NbNi7 (Fm-3m)

NbNi7 was modelled from MoNi7 (Fm-3m) by replacing Mo by Nb.

Structure relaxed by PBEsol in the program Quantum ESPRESSO. Relaxed separately: the machine-learned potential SevenNet-0, r2SCAN (VASP) and MS-PBEl (VASP).

Computing times, on virtual CPUs of a shared Intel Xeon server
Method | k-points | One run
PBEsol (Quantum ESPRESSO) | 9×9×9 | 3 min on 8 CPUs
r2SCAN (VASP) | 9×9×9 | not given
MS-PBEl (VASP) | 9×9×9 | not given
SevenNet-0 | n/a | under 1 s on 1 CPU
PBEsol+DMFT (w2dynamics) | 14×14×14 | not given
One run is the wall time to compute the 8-atom cell from scratch, at fixed geometry with those k-points, plus any analysis of its bands, orbitals and charges, which differs between methods. DMFT's k-points and times are for primitive cells, which can have fewer atoms, and one run covers its bands and all the iterations of its loop.

MS-PBEl is a meta-GGA “made simple”, meant for molecules on metals. The density of states is a broadened average over interpolated bands, and can be 20% or more from the value at the Fermi level itself. The spins were started parallel, and another order may lie lower.

The crystal is cubic, Fm-3m (No. 225), with a = 7.095 Å. Its sites are Ni 4b (0, 0, 1/2), 24d (0, 1/4, 1/4); Nb 4a (0, 0, 0).

At 0 K, SevenNet-0 finds no imaginary vibration in a supercell of 64 atoms.

Property | Method and value
Formation energy (eV/atom) | PBEsol gives −0.088, SevenNet-0 gives −0.146
Spin moment per atom (μB) | PBEsol gives 0.11, r2SCAN gives 0.28, MS-PBEl gives 0.29
Volume per atom (Å³) | PBEsol gives 11.16, SevenNet-0 gives 11.68
Bulk modulus (GPa) | SevenNet-0 gives 215
Density of states at E_F (states/eV per atom) | PBEsol gives 1.24, r2SCAN gives 0.88, MS-PBEl gives 0.82

It has no band gap in PBEsol, and the states at the Fermi level are mainly Ni d. In VASP, PBEsol converged to another spin state. Dynamical mean-field theory (PBEsol+DMFT in w2dynamics; U = 3 eV and J = 0.48 eV on Nb d; U = 8.5 eV and J = 0.93 eV on Ni d) describes the paramagnet at 600 K. Such results depend on U and J. The paramagnet is a Fermi liquid. It has a mass enhancement of 1.8 and no large unscreened d moment.